Relaxed structures: K2PdF6

One point defect at a time was put into K2PdF6: F vacancy; K vacancy; Pd interstitial. The perfect cell has 27 atoms. Its lattice was held, and the atoms relaxed.

K2PdF6 (P-3m1), relaxed in r2SCAN:
{"group": "P-3m1", "cell": {"a": 5.709, "c": 4.616}, "sites": [["F", "6i", 0.1627, 0.3253, 0.2264], ["K", "2d", "1/3", "2/3", 0.7165], ["Pd", "1a", 0, 0, 0]]}

K2PdF6 (P-3m1), relaxed in PBEsol:
{"group": "P-3m1", "cell": {"a": 5.721, "c": 4.674}, "sites": [["F", "6i", 0.1622, 0.3244, 0.7764], ["K", "2d", "1/3", "2/3", 0.2782], ["Pd", "1a", 0, 0, 0]]}

K2PdF6 (P-3m1), relaxed in r2SCAN+rVV10:
{"group": "P-3m1", "cell": {"a": 5.659, "c": 4.545}, "sites": [["F", "6i", 0.1641, 0.3281, 0.2291], ["K", "2d", "1/3", "2/3", 0.7174], ["Pd", "1a", 0, 0, 0]]}

A neutral F vacancy in K2PdF6 (P-3m1), 27-atom cell, spin-polarized, relaxed in r2SCAN:
26
Lattice="5.7095 0 4.616 -2.8547 4.9445 4.616 -2.8547 -4.9445 4.616" pbc="T T T"
F 1.362 -0.703 3.52
F -1.398 -0.794 3.558
F -0.089 1.683 3.608
Pd -0.028 0.04 4.613
F -1.294 -4.23 5.431
F -2.691 3.24 5.468
F 0.033 -1.585 5.625
F -1.424 0.753 5.706
F 1.349 0.849 5.667
F 4.247 0.856 5.721
K -2.79 -1.801 5.797
K 2.898 -1.599 5.902
K 0.027 3.306 6.038
K 2.783 1.542 7.915
K -2.8 1.757 7.876
K 0.042 -3.301 7.964
F 2.825 -3.295 8.131
F 1.345 -0.833 8.242
F -0.018 1.587 8.24
F 1.375 4.128 8.179
F -1.448 -0.791 8.285
Pd -0.02 -0.005 9.312
F 0.01 -1.577 10.408
F 1.402 0.748 10.356
F -1.379 0.838 10.353
Pd 0.004 -0.013 13.757

A neutral F vacancy in K2PdF6 (P-3m1), 27-atom cell, spin-polarized, relaxed in PBEsol:
26
Lattice="5.7214 0 4.6745 -2.8607 4.9549 4.6745 -2.8607 -4.9549 4.6745" pbc="T T T"
F -1.397 -0.797 3.61
F 1.36 -0.685 3.565
F -0.106 1.685 3.666
Pd -0.032 0.042 4.666
F -1.293 -4.254 5.448
F -2.679 3.245 5.499
F 0.042 -1.586 5.672
F 1.34 0.857 5.723
K -2.793 -1.824 5.833
F -1.429 0.739 5.768
F 4.256 0.849 5.78
K 2.906 -1.604 5.95
K 0.032 3.33 6.107
K 2.789 1.536 8.027
K -2.796 1.757 7.986
K 0.056 -3.304 8.114
F 2.809 -3.308 8.246
F 1.365 4.137 8.299
F -1.441 -0.794 8.428
F 1.344 -0.828 8.378
F -0.025 1.586 8.368
Pd -0.018 0 9.448
F 0.019 -1.568 10.549
F -1.378 0.842 10.491
F 1.403 0.768 10.482
Pd -0.003 -0.017 13.921

A neutral F vacancy in K2PdF6 (P-3m1), 27-atom cell, spin-polarized, relaxed in r2SCAN+rVV10:
26
Lattice="5.6588 0 4.5445 -2.8294 4.9007 4.5445 -2.8294 -4.9007 4.5445" pbc="T T T"
F -1.395 -0.792 3.49
F 1.366 -0.711 3.461
F -0.081 1.681 3.539
Pd -0.026 0.038 4.542
F -1.277 -4.179 5.384
F -2.677 3.203 5.412
F 0.028 -1.583 5.556
F -1.423 0.757 5.626
F 1.35 0.845 5.593
F 4.198 0.857 5.635
K -2.77 -1.771 5.725
K 2.871 -1.585 5.808
K 0.024 3.27 5.93
K 0.035 -3.273 7.834
K 2.76 1.536 7.802
K -2.783 1.739 7.764
F 2.817 -3.254 7.993
F 1.368 4.083 8.036
F -1.451 -0.787 8.13
F 1.344 -0.834 8.092
F -0.016 1.587 8.096
Pd -0.021 -0.009 9.157
F 0.008 -1.582 10.247
F 1.4 0.735 10.204
F -1.38 0.835 10.194
Pd 0.013 -0.012 13.548

A neutral K vacancy in K2PdF6 (P-3m1), 27-atom cell, spin-polarized, relaxed in r2SCAN:
{"group": "R3", "cell": {"a": 9.889, "c": 13.848}, "sites": [["F", "9b", 0.0018, 0.507, 0.5891], ["F", "9b", 0.0044, 0.8253, 0.7449], ["F", "9b", 0.0049, 0.5104, 0.9242], ["F", "9b", 0.1586, 0.6685, 0.0742], ["F", "9b", 0.1649, 0.6681, 0.7415], ["F", "9b", 0.1673, 0.8259, 0.5901], ["K", "3a", 0, 0, 0.2385], ["K", "3a", 0, 0, 0.9022], ["K", "9b", 0.0032, 0.3232, 0.4321], ["Pd", "9b", 0.0035, 0.6686, 0.6656]]}

A neutral K vacancy in K2PdF6 (P-3m1), 27-atom cell, spin-polarized, relaxed in PBEsol:
{"group": "R3", "cell": {"a": 9.91, "c": 14.023}, "sites": [["F", "9b", 0.0024, 0.5069, 0.5898], ["F", "9b", 0.005, 0.5123, 0.9248], ["F", "9b", 0.0052, 0.8245, 0.7437], ["F", "9b", 0.1589, 0.6693, 0.0728], ["F", "9b", 0.1643, 0.6669, 0.7408], ["F", "9b", 0.1684, 0.8251, 0.5913], ["K", "3a", 0, 0, 0.2393], ["K", "3a", 0, 0, 0.9026], ["K", "9b", 0.0051, 0.3216, 0.4326], ["Pd", "9b", 0.0044, 0.6681, 0.6655]]}

A neutral K vacancy in K2PdF6 (P-3m1), 27-atom cell, spin-polarized, relaxed in r2SCAN+rVV10:
{"group": "R3", "cell": {"a": 9.801, "c": 13.634}, "sites": [["F", "9b", 0.0014, 0.506, 0.2553], ["F", "9b", 0.0034, 0.8275, 0.4124], ["F", "9b", 0.0048, 0.5079, 0.5901], ["F", "9b", 0.1593, 0.6677, 0.7424], ["F", "9b", 0.1664, 0.6695, 0.409], ["F", "9b", 0.1674, 0.8278, 0.2557], ["K", "3a", 0, 0, 0.57], ["K", "3a", 0, 0, 0.906], ["K", "9b", 0.0023, 0.3248, 0.0972], ["Pd", "9b", 0.0028, 0.6691, 0.3324]]}

A neutral Pd interstitial in K2PdF6 (P-3m1), 27-atom cell, relaxed in r2SCAN:
{"group": "P-1", "cell": {"a": 7.342, "b": 7.342, "c": 7.342, "alpha": 84.67, "beta": 84.67, "gamma": 84.67}, "sites": [["F", "2i", 0.0805, 0.9227, 0.2257], ["F", "2i", 0.0999, 0.2503, 0.4385], ["F", "2i", 0.1719, 0.7652, 0.8858], ["F", "2i", 0.1758, 0.368, 0.0826], ["F", "2i", 0.2118, 0.5824, 0.3488], ["F", "2i", 0.2763, 0.1456, 0.8037], ["F", "2i", 0.4185, 0.0987, 0.2514], ["F", "2i", 0.4546, 0.3127, 0.5119], ["F", "2i", 0.4772, 0.5598, 0.83], ["K", "2i", 0.168, 0.4943, 0.6967], ["K", "2i", 0.2339, 0.9254, 0.5585], ["K", "2i", 0.4132, 0.7906, 0.1008], ["Pd", "2i", 0.0489, 0.1881, 0.9534], ["Pd", "2i", 0.3151, 0.3401, 0.3018]]}

A neutral Pd interstitial in K2PdF6 (P-3m1), 27-atom cell, relaxed in PBEsol:
{"group": "P-1", "cell": {"a": 7.388, "b": 7.388, "c": 7.388, "alpha": 84.23, "beta": 84.23, "gamma": 84.23}, "sites": [["F", "2i", 0.0749, 0.9157, 0.2205], ["F", "2i", 0.0977, 0.2467, 0.438], ["F", "2i", 0.1717, 0.3666, 0.0847], ["F", "2i", 0.1718, 0.7607, 0.8863], ["F", "2i", 0.2109, 0.5772, 0.3491], ["F", "2i", 0.279, 0.1465, 0.812], ["F", "2i", 0.4138, 0.0947, 0.2505], ["F", "2i", 0.4522, 0.3057, 0.5097], ["F", "2i", 0.4809, 0.5646, 0.8307], ["K", "2i", 0.1734, 0.4929, 0.6948], ["K", "2i", 0.2376, 0.9321, 0.568], ["K", "2i", 0.4091, 0.7876, 0.1015], ["Pd", "2i", 0.0505, 0.1904, 0.9579], ["Pd", "2i", 0.312, 0.3357, 0.3013]]}

A neutral Pd interstitial in K2PdF6 (P-3m1), 27-atom cell, relaxed in r2SCAN+rVV10:
{"group": "P-1", "cell": {"a": 7.258, "b": 7.258, "c": 7.258, "alpha": 84.94, "beta": 84.94, "gamma": 84.94}, "sites": [["F", "2i", 0.0725, 0.7713, 0.9161], ["F", "2i", 0.0993, 0.2523, 0.4228], ["F", "2i", 0.1447, 0.7994, 0.2757], ["F", "2i", 0.2328, 0.1157, 0.8269], ["F", "2i", 0.2509, 0.4395, 0.0995], ["F", "2i", 0.3155, 0.5155, 0.4575], ["F", "2i", 0.3704, 0.0803, 0.1768], ["F", "2i", 0.4132, 0.6515, 0.7893], ["F", "2i", 0.4436, 0.1703, 0.5265], ["K", "2i", 0.0781, 0.4457, 0.7654], ["K", "2i", 0.2082, 0.8999, 0.5846], ["K", "2i", 0.4944, 0.6966, 0.164], ["Pd", "2i", 0.1868, 0.9517, 0.0477], ["Pd", "2i", 0.3423, 0.3026, 0.3168]]}
